Relaxed structures: LaNi2As2

The amount of Si in LaNi2As2 was varied, by putting it in place of one As atom (5-fold site) in cells of 20 and 10 atoms. In each cell the atoms and the lattice relaxed.

LaNi2As2 (P4/nmm), relaxed in AM05 (Quantum ESPRESSO):
{"group": "P4/nmm", "origin": 2, "cell": {"a": 4.194, "c": 9.351}, "sites": [["As", "2a", 0.25, 0.75, 0], ["As", "2c", 0.25, 0.25, 0.3723], ["La", "2c", 0.25, 0.25, 0.7471], ["Ni", "2b", 0.25, 0.75, 0.5], ["Ni", "2c", 0.25, 0.25, 0.1167]]}

LaNi2As2 (P4/nmm), relaxed in rSCAN (VASP):
{"group": "P4/nmm", "origin": 2, "cell": {"a": 4.248, "c": 9.403}, "sites": [["As", "2a", 0.25, 0.75, 0], ["As", "2c", 0.25, 0.25, 0.3725], ["La", "2c", 0.25, 0.25, 0.7468], ["Ni", "2b", 0.25, 0.75, 0.5], ["Ni", "2c", 0.25, 0.25, 0.1145]]}

Si substituting for As (5-fold site) in LaNi2As2 (P4/nmm), 12.5% Si, relaxed in PBE (VASP):
{"group": "I4mm", "cell": {"a": 6.022, "c": 19.019}, "sites": [["As", "2a", 0, 0, 0.5632], ["As", "4b", 0, 0.5, 0.4369], ["As", "8c", 0.2493, 0.2493, 0.2498], ["La", "2a", 0, 0, 0.3769], ["La", "2a", 0, 0, 0.8761], ["La", "4b", 0, 0.5, 0.1229], ["Ni", "2a", 0, 0, 0.1886], ["Ni", "2a", 0, 0, 0.6913], ["Ni", "4b", 0, 0.5, 0.3088], ["Ni", "8c", 0.2365, 0.2365, 0.0008], ["Si", "2a", 0, 0, 0.0644]]}

Si substituting for As (5-fold site) in LaNi2As2 (P4/nmm), 25% Si, relaxed in PBE (VASP):
10
Lattice="4.2461 0 0 0 4.2461 0 0 0 9.4994" pbc="T T T"
Ni 0 2.123 1.111
La 2.123 0 2.406
As 0 2.123 3.549
Ni 0 0 4.783
Ni 2.123 2.123 4.783
Si 2.123 0 5.945
La 0 2.123 7.095
Ni 2.123 0 8.337
As 0 0 9.494
As 2.123 2.123 9.494

Si substituting for As (5-fold site) in LaNi2As2 (P4/nmm), 25% Si, relaxed in AM05 (Quantum ESPRESSO):
10
Lattice="4.1752 0 0 0 4.1752 0 0 0 9.3551" pbc="T T T"
Ni 0 2.088 1.094
La 2.088 0 2.363
As 0 2.088 3.498
Ni 0 0 4.7
Ni 2.088 2.088 4.7
Si 2.088 0 5.855
La 0 2.088 6.994
Ni 2.088 0 8.225
As 0 0 9.351
As 2.088 2.088 9.351

Si substituting for As (5-fold site) in LaNi2As2 (P4/nmm), 25% Si, relaxed in rSCAN (VASP):
10
Lattice="4.2199 0 0 0 4.2199 0 0 0 9.4256" pbc="T T T"
Ni 0 2.11 1.085
La 2.11 0 2.382
As 0 2.11 3.525
Ni 0 0 4.739
Ni 2.11 2.11 4.739
Si 2.11 0 5.894
La 0 2.11 7.044
Ni 2.11 0 8.299
As 0 0 9.422
As 2.11 2.11 9.422
